Relaxed structures: GaN

The crystal structure of GaN was changed from P63mc to rocksalt, WC type, wurtzite or zinc blende. The composition was held, and the atoms and the lattice relaxed within each structure's symmetry.

GaN (P63mc), started as P63mc, unstable to distortion according to a learned potential, relaxed in PBE+D3(BJ) (VASP):
{"group": "P6_3mc", "cell": {"a": 3.139, "c": 10.374}, "sites": [["Ga", "2a", 0, 0, 0.2828], ["Ga", "2b", "1/3", "2/3", 0.5285], ["N", "2a", 0, 0, 0.0942], ["N", "2b", "1/3", "2/3", 0.8546]]}

GaN (Fm-3m), relaxed in PBE+D3(BJ) (VASP):
{"group": "Fm-3m", "cell": {"a": 4.239}, "sites": [["Ga", "4a", 0, 0, 0], ["N", "4b", 0, 0, 0.5]]}

GaN (P-6m2), unstable to distortion according to a learned potential, relaxed in PBE+D3(BJ) (VASP):
{"group": "P-6m2", "cell": {"a": 2.955, "c": 2.67}, "sites": [["Ga", "1a", 0, 0, 0], ["N", "1d", "1/3", "2/3", 0.5]]}

GaN (P63mc), started as wurtzite, relaxed in PBE+D3(BJ) (VASP):
{"group": "P6_3mc", "cell": {"a": 3.197, "c": 5.209}, "sites": [["Ga", "2b", "1/3", "2/3", 0.9992], ["N", "2b", "1/3", "2/3", 0.3758]]}

GaN (F-43m), relaxed in PBE+D3(BJ) (VASP):
{"group": "F-43m", "cell": {"a": 4.518}, "sites": [["Ga", "4a", 0, 0, 0], ["N", "4d", 0.25, 0.25, 0.75]]}
